Relaxed structures: KNaH4N2

Hydrostatic pressure was applied to KNaH4N2. The atoms and the lattice relaxed at each pressure.

KNaH4N2 (Pm), unstable to distortion according to a learned potential, relaxed in r2SCAN (VASP):
{"group": "Pm", "cell": {"a": 4.612, "b": 3.623, "c": 5.887, "beta": 99.63}, "sites": [["H", "2c", 0.3018, 0.2827, 0.8555], ["H", "2c", 0.6942, 0.2168, 0.1405], ["K", "1a", 0.7728, 0, 0.7002], ["N", "1a", 0.8038, 0, 0.2281], ["N", "1b", 0.2845, 0.5, 0.7429], ["Na", "1b", 0.147, 0.5, 0.3367]]}

KNaH4N2 (Pm), unstable to distortion according to a learned potential, relaxed in LDA (GPAW):
{"group": "Pm", "cell": {"a": 4.35, "b": 3.466, "c": 5.706, "beta": 98.59}, "sites": [["H", "2c", 0.2966, 0.2707, 0.8739], ["H", "2c", 0.6923, 0.2294, 0.1207], ["K", "1a", 0.772, 0, 0.6918], ["N", "1a", 0.7786, 0, 0.2269], ["N", "1b", 0.2946, 0.5, 0.758], ["Na", "1b", 0.1771, 0.5, 0.3341]]}

KNaH4N2 (Pm), unstable to distortion according to a learned potential, relaxed in PBE (VASP):
{"group": "Pm", "cell": {"a": 4.766, "b": 3.685, "c": 6.02, "beta": 100.51}, "sites": [["H", "2c", 0.3085, 0.2848, 0.8476], ["H", "2c", 0.6911, 0.2143, 0.1478], ["K", "1a", 0.7757, 0, 0.6999], ["N", "1a", 0.8025, 0, 0.2317], ["N", "1b", 0.2868, 0.5, 0.7368], ["Na", "1b", 0.1358, 0.5, 0.341]]}

KNaH4N2 (Pm), at 1.5 GPa, relaxed in r2SCAN (VASP):
{"group": "Pm", "cell": {"a": 4.369, "b": 3.521, "c": 5.765, "beta": 97.16}, "sites": [["H", "2c", 0.2878, 0.2771, 0.8698], ["H", "2c", 0.7027, 0.2234, 0.1258], ["K", "1a", 0.7671, 0, 0.6935], ["N", "1a", 0.7837, 0, 0.2295], ["N", "1b", 0.2818, 0.5, 0.7556], ["Na", "1b", 0.1863, 0.5, 0.3302]]}

KNaH4N2 (Pm), at 1.5 GPa, relaxed in LDA (GPAW):
{"group": "Pm", "cell": {"a": 4.166, "b": 3.4, "c": 5.635, "beta": 95.93}, "sites": [["H", "2c", 0.283, 0.2668, 0.8848], ["H", "2c", 0.7021, 0.2335, 0.1114], ["K", "1a", 0.769, 0, 0.6856], ["N", "1a", 0.761, 0, 0.2256], ["N", "1b", 0.2899, 0.5, 0.768], ["Na", "1b", 0.2099, 0.5, 0.3283]]}

KNaH4N2 (Pm), at 1.5 GPa, relaxed in PBE (VASP):
{"group": "Pm", "cell": {"a": 4.499, "b": 3.575, "c": 5.862, "beta": 98.53}, "sites": [["H", "2c", 0.2969, 0.279, 0.8629], ["H", "2c", 0.6959, 0.2213, 0.132], ["K", "1a", 0.7707, 0, 0.6944], ["N", "1a", 0.7859, 0, 0.2319], ["N", "1b", 0.2861, 0.5, 0.7495], ["Na", "1b", 0.1717, 0.5, 0.3343]]}

KNaH4N2 (Pm), at 3 GPa, relaxed in r2SCAN (VASP):
{"group": "Pm", "cell": {"a": 4.182, "b": 3.453, "c": 5.715, "beta": 93.31}, "sites": [["H", "2c", 0.27, 0.2731, 0.8817], ["H", "2c", 0.7228, 0.2274, 0.1158], ["K", "1a", 0.7607, 0, 0.6861], ["N", "1a", 0.7564, 0, 0.2293], ["N", "1b", 0.2696, 0.5, 0.7668], ["Na", "1b", 0.2278, 0.5, 0.3228]]}

KNaH4N2 (Pm), at 3 GPa, relaxed in PBE (VASP):
{"group": "Pm", "cell": {"a": 4.294, "b": 3.492, "c": 5.79, "beta": 95.7}, "sites": [["H", "2c", 0.286, 0.2744, 0.8746], ["H", "2c", 0.706, 0.2265, 0.121], ["K", "1a", 0.7679, 0, 0.6881], ["N", "1a", 0.7571, 0, 0.2322], ["N", "1b", 0.28, 0.5, 0.76], ["Na", "1b", 0.2108, 0.5, 0.3287]]}

KNaH4N2 (Pm), at 4.5 GPa, relaxed in r2SCAN (VASP):
{"group": "Pm", "cell": {"a": 4.092, "b": 3.412, "c": 5.656, "beta": 91.13}, "sites": [["H", "2c", 0.2579, 0.2704, 0.8892], ["H", "2c", 0.7396, 0.2298, 0.11], ["K", "1a", 0.7544, 0, 0.6822], ["N", "1a", 0.7494, 0, 0.2259], ["N", "1b", 0.2576, 0.5, 0.7734], ["Na", "1b", 0.2435, 0.5, 0.3201]]}

KNaH4N2 (Pm), at 4.5 GPa, relaxed in PBE (VASP):
{"group": "Pm", "cell": {"a": 4.18, "b": 3.439, "c": 5.721, "beta": 93.15}, "sites": [["H", "2c", 0.2702, 0.2711, 0.8833], ["H", "2c", 0.7221, 0.2297, 0.1142], ["K", "1a", 0.7617, 0, 0.6833], ["N", "1a", 0.7504, 0, 0.2288], ["N", "1b", 0.2706, 0.5, 0.7678], ["Na", "1b", 0.2327, 0.5, 0.3253]]}
